Mg3AuCu2 (P-3m1)

Mg3AuCu2 was derived from Mg3RhCu2 (P-3m1) by replacing Rh by Au.

How was it computed?
We optimised the atoms and lattice with plane-wave r2SCAN in our DFT code, keeping the symmetry. For comparison we relaxed it with PBEsol (our DFT code).

Computing times, on virtual CPUs of a shared AMD EPYC server
Method | k-points | One run
r2SCAN (our DFT code) | 10×10×7 | 40 s on 1 CPU
PBEsol (our DFT code) | 10×10×7 | 30 s on 1 CPU
TASK (VASP) | 10×10×7 | not given
rSCAN (GPAW) | 10×10×7 | not given
HISS (our DFT code) | 8×8×6 | 57 s on 4 CPUs
HSE06 (our DFT code) | 8×8×6 | 55 s on 4 CPUs
One run is the wall time to compute the 6-atom cell from scratch, at fixed geometry with those k-points, plus any analysis of its bands, orbitals and charges, which differs between methods.

The plasma energy is the unscreened one, from the bands' slopes on the Fermi surface, which was sampled on a fine grid of its own, and not on the k-mesh. It is not the plasmon's energy, which is shifted by transitions between bands. Among metals that have been measured, Drude fits to optical data mostly come within 10% of such values for simple and noble metals. They are up to about 40% lower for transition metals and their compounds, and lower still for strongly correlated ones. The mean over directions is a root mean square. Spin-orbit coupling can matter with Au: in tests on metals with 5d elements, it lowered the plasma energy by 5% typically and 17% at most. The resistivity is only the part that phonons cause in a perfect, ordered crystal, by the Boltzmann equation with harmonic phonons and no thermal expansion. In tests, half of 74 compounds measured 1.1 to 2 times r2SCAN's value, or 1.2 to 2.1 times PBEsol's, in part from their defects. A quarter measured more, carbides often several times as much, and a few about a third less than was computed. Spin-orbit coupling is left out, and can matter with Au: in tests with Ta, W, Re, Ir and Pt, leaving it out put the resistivity 4 to 36% low. The mean over directions is the inverse of the mean conductivity, and is near a polycrystal's value.

What does the calculation predict?
Property | r2SCAN | PBEsol
Formation energy (eV/atom) | −0.253 | −0.245
Volume per atom (Å³) | 15.98 | 15.82
Resistivity from phonons at 300 K (mean over directions), in μΩ cm | 5.37 | 5.66
Drude plasma energy (mean over directions), in eV | 8.21 | 8.07

It has no band gap in r2SCAN. It has none in HISS or HSE06 either.

What is known of its stability?
At 0 K, r2SCAN finds no imaginary vibration in a supercell of 192 atoms.

Where are the atoms?
Trigonal, P-3m1 (No. 164), with a = 4.483 Å, c = 5.508 Å
Mg 1a (0, 0, 0), 2d (1/3, 2/3, 0.329)
Cu 2d (2/3, 1/3, 0.159)
Au 1b (0, 0, 1/2)